Relaxed structures: Sn2Si3Ge5

A uniaxial stress strained Sn2Si3Ge5 along [010]. Positive strain is tensile. Indices refer to the conventional cell of the ordered crystal (Imm2). On the cubic axes of the simpler crystal in which Si and Sn aren't told apart, [010] is of the type <110>. The atoms and the rest of the lattice relaxed, so that the only stress is the imposed one.

Sn2Si3Ge5 (Imm2), relaxed in r2SCAN (VASP):
{"group": "Imm2", "cell": {"a": 4.07, "b": 20.347, "c": 5.784}, "sites": [["Ge", "2b", 0, 0.5, 0.7319], ["Ge", "4d", 0, 0.0998, 0.7798], ["Ge", "4d", 0, 0.2913, 0.7298], ["Si", "2a", 0, 0, 0.003], ["Si", "4d", 0, 0.2006, 0.9975], ["Sn", "4d", 0, 0.396, 0.0005]]}

Sn2Si3Ge5 (Imm2), relaxed in PBEsol (GPAW):
{"group": "Imm2", "cell": {"a": 4.073, "b": 20.352, "c": 5.778}, "sites": [["Ge", "2a", 0, 0, 0.733], ["Ge", "4d", 0, 0.2087, 0.7301], ["Ge", "4d", 0, 0.4003, 0.7786], ["Si", "2b", 0, 0.5, 0.0033], ["Si", "4d", 0, 0.2996, 0.998], ["Sn", "4d", 0, 0.1042, 0.0002]]}

Sn2Si3Ge5 (Imm2), relaxed in vdW-DF-cx (VASP):
{"group": "Imm2", "cell": {"a": 4.095, "b": 20.468, "c": 5.813}, "sites": [["Ge", "2b", 0, 0.5, 0.7332], ["Ge", "4d", 0, 0.0996, 0.7793], ["Ge", "4d", 0, 0.2909, 0.7293], ["Si", "2a", 0, 0, 0.0037], ["Si", "4d", 0, 0.2003, 0.9978], ["Sn", "4d", 0, 0.3956, 0.0001]]}

Sn2Si3Ge5 (Imm2), relaxed in LDA (CP2K):
{"group": "Imm2", "cell": {"a": 4.018, "b": 20.073, "c": 5.694}, "sites": [["Ge", "2a", 0, 0, 0.733], ["Ge", "4d", 0, 0.2083, 0.731], ["Ge", "4d", 0, 0.4002, 0.7775], ["Si", "2b", 0, 0.5, 0.0028], ["Si", "4d", 0, 0.2995, 0.9979], ["Sn", "4d", 0, 0.1038, 0.0006]]}

Sn2Si3Ge5 (Imm2), -1.5% uniaxial strain along [010], relaxed in r2SCAN (VASP):
{"group": "Imm2", "cell": {"a": 4.072, "b": 20.042, "c": 5.815}, "sites": [["Ge", "2a", 0, 0, 0.7309], ["Ge", "4d", 0, 0.2087, 0.7287], ["Ge", "4d", 0, 0.4002, 0.7788], ["Si", "2b", 0, 0.5, 0.0041], ["Si", "4d", 0, 0.2993, 0.9982], ["Sn", "4d", 0, 0.104, 0.0017]]}

Sn2Si3Ge5 (Imm2), -1.5% uniaxial strain along [010], relaxed in PBEsol (GPAW):
{"group": "Imm2", "cell": {"a": 4.076, "b": 20.046, "c": 5.812}, "sites": [["Ge", "2a", 0, 0, 0.732], ["Ge", "4d", 0, 0.2087, 0.7289], ["Ge", "4d", 0, 0.4003, 0.7775], ["Si", "2b", 0, 0.5, 0.0045], ["Si", "4d", 0, 0.2994, 0.9988], ["Sn", "4d", 0, 0.1042, 0.0015]]}

Sn2Si3Ge5 (Imm2), -1.5% uniaxial strain along [010], relaxed in vdW-DF-cx (VASP):
{"group": "Imm2", "cell": {"a": 4.097, "b": 20.161, "c": 5.848}, "sites": [["Ge", "2b", 0, 0.5, 0.7321], ["Ge", "4d", 0, 0.0996, 0.7783], ["Ge", "4d", 0, 0.2909, 0.7282], ["Si", "2a", 0, 0, 0.0049], ["Si", "4d", 0, 0.2005, 0.9987], ["Sn", "4d", 0, 0.3956, 0.0014]]}

Sn2Si3Ge5 (Imm2), -1.5% uniaxial strain along [010], relaxed in LDA (CP2K):
{"group": "Imm2", "cell": {"a": 4.02, "b": 19.772, "c": 5.726}, "sites": [["Ge", "2a", 0, 0, 0.7321], ["Ge", "4d", 0, 0.2083, 0.73], ["Ge", "4d", 0, 0.4002, 0.7765], ["Si", "2b", 0, 0.5, 0.0038], ["Si", "4d", 0, 0.2994, 0.9987], ["Sn", "4d", 0, 0.1038, 0.0018]]}

Sn2Si3Ge5 (Imm2), +1.5% uniaxial strain along [010], relaxed in r2SCAN (VASP):
{"group": "Imm2", "cell": {"a": 4.069, "b": 20.653, "c": 5.751}, "sites": [["Ge", "2a", 0, 0, 0.7329], ["Ge", "4d", 0, 0.2087, 0.7308], ["Ge", "4d", 0, 0.4002, 0.7808], ["Si", "2b", 0, 0.5, 0.0021], ["Si", "4d", 0, 0.2995, 0.9967], ["Sn", "4d", 0, 0.104, 0.9993]]}

Sn2Si3Ge5 (Imm2), +1.5% uniaxial strain along [010], relaxed in PBEsol (GPAW):
{"group": "Imm2", "cell": {"a": 4.071, "b": 20.657, "c": 5.742}, "sites": [["Ge", "2a", 0, 0, 0.734], ["Ge", "4d", 0, 0.2086, 0.7312], ["Ge", "4d", 0, 0.4002, 0.7797], ["Si", "2b", 0, 0.5, 0.0023], ["Si", "4d", 0, 0.2997, 0.9971], ["Sn", "4d", 0, 0.1041, 0.9989]]}

Sn2Si3Ge5 (Imm2), +1.5% uniaxial strain along [010], relaxed in vdW-DF-cx (VASP):
{"group": "Imm2", "cell": {"a": 4.093, "b": 20.775, "c": 5.777}, "sites": [["Ge", "2a", 0, 0, 0.7342], ["Ge", "4d", 0, 0.209, 0.7304], ["Ge", "4d", 0, 0.4003, 0.7804], ["Si", "2b", 0, 0.5, 0.0027], ["Si", "4d", 0, 0.2998, 0.997], ["Sn", "4d", 0, 0.1044, 0.9988]]}

Sn2Si3Ge5 (Imm2), +1.5% uniaxial strain along [010], relaxed in LDA (CP2K):
{"group": "Imm2", "cell": {"a": 4.016, "b": 20.374, "c": 5.662}, "sites": [["Ge", "2a", 0, 0, 0.734], ["Ge", "4d", 0, 0.2083, 0.732], ["Ge", "4d", 0, 0.4002, 0.7785], ["Si", "2b", 0, 0.5, 0.0018], ["Si", "4d", 0, 0.2997, 0.9971], ["Sn", "4d", 0, 0.1038, 0.9994]]}

Sn2Si3Ge5 (Imm2), +3% uniaxial strain along [010], relaxed in r2SCAN (VASP):
{"group": "Imm2", "cell": {"a": 4.067, "b": 20.958, "c": 5.719}, "sites": [["Ge", "2a", 0, 0, 0.734], ["Ge", "4d", 0, 0.2086, 0.7317], ["Ge", "4d", 0, 0.4001, 0.7817], ["Si", "2b", 0, 0.5, 0.0013], ["Si", "4d", 0, 0.2996, 0.9959], ["Sn", "4d", 0, 0.104, 0.9981]]}

Sn2Si3Ge5 (Imm2), +3% uniaxial strain along [010], relaxed in PBEsol (GPAW):
{"group": "Imm2", "cell": {"a": 4.069, "b": 20.962, "c": 5.707}, "sites": [["Ge", "2b", 0, 0.5, 0.2649], ["Ge", "4d", 0, 0.0998, 0.2192], ["Ge", "4d", 0, 0.2914, 0.2678], ["Si", "2a", 0, 0, 0.9987], ["Si", "4d", 0, 0.2001, 0.0038], ["Sn", "4d", 0, 0.3959, 0.0024]]}

Sn2Si3Ge5 (Imm2), +3% uniaxial strain along [010], relaxed in vdW-DF-cx (VASP):
{"group": "Imm2", "cell": {"a": 4.087, "b": 21.082, "c": 5.745}, "sites": [["Ge", "2b", 0, 0.5, 0.7355], ["Ge", "4d", 0, 0.0997, 0.7818], ["Ge", "4d", 0, 0.291, 0.7316], ["Si", "2a", 0, 0, 0.0015], ["Si", "4d", 0, 0.2001, 0.996], ["Sn", "4d", 0, 0.3956, 0.9972]]}

Sn2Si3Ge5 (Imm2), +3% uniaxial strain along [010], relaxed in LDA (CP2K):
{"group": "Imm2", "cell": {"a": 4.015, "b": 20.675, "c": 5.629}, "sites": [["Ge", "2a", 0, 0, 0.7349], ["Ge", "4d", 0, 0.2082, 0.733], ["Ge", "4d", 0, 0.4001, 0.7796], ["Si", "2b", 0, 0.5, 0.0009], ["Si", "4d", 0, 0.2998, 0.9963], ["Sn", "4d", 0, 0.1038, 0.9983]]}

Sn2Si3Ge5 (Imm2), +3% uniaxial strain along [010], other dimensions held, relaxed in r2SCAN (VASP):
{"group": "Imm2", "cell": {"a": 4.07, "b": 20.958, "c": 5.783}, "sites": [["Ge", "2a", 0, 0, 0.7339], ["Ge", "4d", 0, 0.2085, 0.7318], ["Ge", "4d", 0, 0.4001, 0.7813], ["Si", "2b", 0, 0.5, 0.0014], ["Si", "4d", 0, 0.2995, 0.9958], ["Sn", "4d", 0, 0.1039, 0.9984]]}

Sn2Si3Ge5 (Imm2), +3% uniaxial strain along [010], other dimensions held, relaxed in PBEsol (GPAW):
{"group": "Imm2", "cell": {"a": 4.073, "b": 20.962, "c": 5.778}, "sites": [["Ge", "2b", 0, 0.5, 0.7349], ["Ge", "4d", 0, 0.0998, 0.7806], ["Ge", "4d", 0, 0.2915, 0.7324], ["Si", "2a", 0, 0, 0.0012], ["Si", "4d", 0, 0.2003, 0.9961], ["Sn", "4d", 0, 0.396, 0.9979]]}

Sn2Si3Ge5 (Imm2), +3% uniaxial strain along [010], other dimensions held, relaxed in vdW-DF-cx (VASP):
{"group": "Imm2", "cell": {"a": 4.095, "b": 21.082, "c": 5.813}, "sites": [["Ge", "2b", 0, 0.5, 0.7352], ["Ge", "4d", 0, 0.0998, 0.7815], ["Ge", "4d", 0, 0.2911, 0.7317], ["Si", "2a", 0, 0, 0.0013], ["Si", "4d", 0, 0.2002, 0.996], ["Sn", "4d", 0, 0.3957, 0.9976]]}

Sn2Si3Ge5 (Imm2), +3% uniaxial strain along [010], other dimensions held, relaxed in LDA (CP2K):
{"group": "Imm2", "cell": {"a": 4.018, "b": 20.675, "c": 5.695}, "sites": [["Ge", "2a", 0, 0, 0.7347], ["Ge", "4d", 0, 0.2081, 0.733], ["Ge", "4d", 0, 0.4001, 0.7792], ["Si", "2b", 0, 0.5, 0.0009], ["Si", "4d", 0, 0.2996, 0.9963], ["Sn", "4d", 0, 0.1037, 0.9987]]}
